Relaxed structures: Ti2TaCu3

Hydrostatic pressure was applied to Ti2TaCu3. The atoms and the lattice relaxed at each pressure.

Ti2TaCu3 (P3m1), unstable to distortion according to a learned potential, relaxed in PBEsol (GPAW):
{"group": "P3m1", "cell": {"a": 2.741, "c": 13.314}, "sites": [["Cu", "1b", "1/3", "2/3", 0.4251], ["Cu", "1b", "1/3", "2/3", 0.7531], ["Cu", "1c", "2/3", "1/3", 0.9018], ["Ta", "1b", "1/3", "2/3", 0.0699], ["Ti", "1c", "2/3", "1/3", 0.259], ["Ti", "1c", "2/3", "1/3", 0.5911]]}

Ti2TaCu3 (P3m1), unstable to distortion according to a learned potential, relaxed in MS2 (GPAW):
{"group": "P3m1", "cell": {"a": 2.758, "c": 13.245}, "sites": [["Cu", "1b", "1/3", "2/3", 0.4252], ["Cu", "1b", "1/3", "2/3", 0.7536], ["Cu", "1c", "2/3", "1/3", 0.9017], ["Ta", "1b", "1/3", "2/3", 0.0692], ["Ti", "1c", "2/3", "1/3", 0.2588], ["Ti", "1c", "2/3", "1/3", 0.5915]]}

Ti2TaCu3 (P3m1), at 5 GPa, relaxed in PBEsol (GPAW):
{"group": "P3m1", "cell": {"a": 2.704, "c": 13.224}, "sites": [["Cu", "1b", "1/3", "2/3", 0.4252], ["Cu", "1b", "1/3", "2/3", 0.7531], ["Cu", "1c", "2/3", "1/3", 0.9015], ["Ta", "1b", "1/3", "2/3", 0.07], ["Ti", "1c", "2/3", "1/3", 0.2593], ["Ti", "1c", "2/3", "1/3", 0.5909]]}

Ti2TaCu3 (P3m1), at 10 GPa, relaxed in PBEsol (GPAW):
{"group": "P3m1", "cell": {"a": 2.672, "c": 13.145}, "sites": [["Cu", "1b", "1/3", "2/3", 0.4253], ["Cu", "1b", "1/3", "2/3", 0.753], ["Cu", "1c", "2/3", "1/3", 0.9013], ["Ta", "1b", "1/3", "2/3", 0.0701], ["Ti", "1c", "2/3", "1/3", 0.2597], ["Ti", "1c", "2/3", "1/3", 0.5907]]}

Ti2TaCu3 (P3m1), at 15 GPa, relaxed in PBEsol (GPAW):
{"group": "P3m1", "cell": {"a": 2.643, "c": 13.072}, "sites": [["Cu", "1b", "1/3", "2/3", 0.4253], ["Cu", "1b", "1/3", "2/3", 0.7529], ["Cu", "1c", "2/3", "1/3", 0.9012], ["Ta", "1b", "1/3", "2/3", 0.0702], ["Ti", "1c", "2/3", "1/3", 0.26], ["Ti", "1c", "2/3", "1/3", 0.5905]]}

Ti2TaCu3 (P3m1), at 15 GPa, relaxed in MS2 (GPAW):
{"group": "P3m1", "cell": {"a": 2.659, "c": 13.012}, "sites": [["Cu", "1b", "1/3", "2/3", 0.4254], ["Cu", "1b", "1/3", "2/3", 0.7534], ["Cu", "1c", "2/3", "1/3", 0.901], ["Ta", "1b", "1/3", "2/3", 0.0695], ["Ti", "1c", "2/3", "1/3", 0.2597], ["Ti", "1c", "2/3", "1/3", 0.591]]}
